Relaxed structures: InGa3P3As

In InGa3P3As, every P atom was replaced by N or Sb. Each began in the structure of InGa3P3As, and the atoms and the lattice relaxed within its symmetry.

InGa3P3As (Amm2), relaxed in PBE (Quantum ESPRESSO):
{"group": "Amm2", "cell": {"a": 4.008, "b": 8.032, "c": 11.376}, "sites": [["As", "2a", 0, 0, 0.8748], ["Ga", "2b", 0.5, 0, 0.0051], ["Ga", "4d", 0, 0.2444, 0.2477], ["In", "2b", 0.5, 0, 0.5003], ["P", "2a", 0, 0, 0.3647], ["P", "4e", 0.5, 0.2404, 0.1298]]}

InGa3P3As (Amm2), relaxed in PBEsol (GPAW):
{"group": "Amm2", "cell": {"a": 3.977, "b": 7.967, "c": 11.278}, "sites": [["As", "2a", 0, 0, 0.8748], ["Ga", "2b", 0.5, 0, 0.0044], ["Ga", "4d", 0, 0.2455, 0.2479], ["In", "2b", 0.5, 0, 0.5003], ["P", "2a", 0, 0, 0.3658], ["P", "4e", 0.5, 0.2415, 0.1294]]}

InGa3P3As (Amm2), relaxed in r2SCAN+D3(BJ)-ATM (our DFT code):
{"group": "Amm2", "cell": {"a": 3.952, "b": 7.922, "c": 11.223}, "sites": [["As", "2a", 0, 0, 0.8748], ["Ga", "2b", 0.5, 0, 0.0047], ["Ga", "4d", 0, 0.245, 0.2478], ["In", "2b", 0.5, 0, 0.5004], ["P", "2a", 0, 0, 0.3643], ["P", "4e", 0.5, 0.24, 0.13]]}

InGa3P3As (Amm2), relaxed in PBE+D3 (SIESTA):
{"group": "Amm2", "cell": {"a": 4.009, "b": 8.033, "c": 11.376}, "sites": [["As", "2a", 0, 0, 0.8747], ["Ga", "2b", 0.5, 0, 0.0049], ["Ga", "4d", 0, 0.2447, 0.2477], ["In", "2b", 0.5, 0, 0.5004], ["P", "2a", 0, 0, 0.3649], ["P", "4e", 0.5, 0.2405, 0.1298]]}

InGa3N3As (Amm2), relaxed in PBE (Quantum ESPRESSO):
{"group": "Amm2", "cell": {"a": 3.46, "b": 7.113, "c": 10.036}, "sites": [["As", "2a", 0, 0, 0.8689], ["Ga", "2b", 0.5, 0, 0.0292], ["Ga", "4d", 0, 0.2198, 0.2387], ["In", "2b", 0.5, 0, 0.5001], ["N", "2a", 0, 0, 0.3608], ["N", "4e", 0.5, 0.2346, 0.1318]]}

InGa3N3As (Amm2), relaxed in r2SCAN+D3(BJ)-ATM (our DFT code):
{"group": "Amm2", "cell": {"a": 3.439, "b": 7.0, "c": 9.822}, "sites": [["As", "2a", 0, 0, 0.87], ["Ga", "2b", 0.5, 0, 0.0274], ["Ga", "4d", 0, 0.2212, 0.2386], ["In", "2b", 0.5, 0, 0.5004], ["N", "2a", 0, 0, 0.3606], ["N", "4e", 0.5, 0.2347, 0.1322]]}

InGa3Sb3As (Amm2), relaxed in r2SCAN (our DFT code):
{"group": "Amm2", "cell": {"a": 4.338, "b": 8.685, "c": 12.285}, "sites": [["As", "2a", 0, 0, 0.875], ["Ga", "2b", 0.5, 0, 0.9921], ["Ga", "4d", 0, 0.2391, 0.7542], ["In", "2b", 0.5, 0, 0.5006], ["Sb", "2a", 0, 0, 0.3646], ["Sb", "4e", 0.5, 0.2419, 0.1296]]}

InGa3Sb3As (Amm2), relaxed in PBE (Quantum ESPRESSO):
{"group": "Amm2", "cell": {"a": 4.392, "b": 8.789, "c": 12.431}, "sites": [["As", "2a", 0, 0, 0.8756], ["Ga", "2b", 0.5, 0, 0.9918], ["Ga", "4d", 0, 0.2382, 0.7541], ["In", "2b", 0.5, 0, 0.5007], ["Sb", "2a", 0, 0, 0.3644], ["Sb", "4e", 0.5, 0.2417, 0.1296]]}

InGa3Sb3As (Amm2), relaxed in PBEsol (GPAW):
{"group": "Amm2", "cell": {"a": 4.322, "b": 8.665, "c": 12.21}, "sites": [["As", "2a", 0, 0, 0.8756], ["Ga", "2b", 0.5, 0, 0.9925], ["Ga", "4d", 0, 0.2389, 0.7541], ["In", "2b", 0.5, 0, 0.5005], ["Sb", "2a", 0, 0, 0.3645], ["Sb", "4e", 0.5, 0.2419, 0.1292]]}

InGa3Sb3As (Amm2), relaxed in r2SCAN+D3(BJ)-ATM (our DFT code):
{"group": "Amm2", "cell": {"a": 4.32, "b": 8.65, "c": 12.227}, "sites": [["As", "2a", 0, 0, 0.8752], ["Ga", "2b", 0.5, 0, 0.9921], ["Ga", "4d", 0, 0.2389, 0.7542], ["In", "2b", 0.5, 0, 0.5006], ["Sb", "2a", 0, 0, 0.3644], ["Sb", "4e", 0.5, 0.2418, 0.1296]]}

InGa3Sb3As (Amm2), relaxed in PBE+D3 (SIESTA):
{"group": "Amm2", "cell": {"a": 4.391, "b": 8.786, "c": 12.405}, "sites": [["As", "2a", 0, 0, 0.8754], ["Ga", "2b", 0.5, 0, 0.9923], ["Ga", "4d", 0, 0.2391, 0.754], ["In", "2b", 0.5, 0, 0.5005], ["Sb", "2a", 0, 0, 0.3649], ["Sb", "4e", 0.5, 0.2421, 0.1295]]}
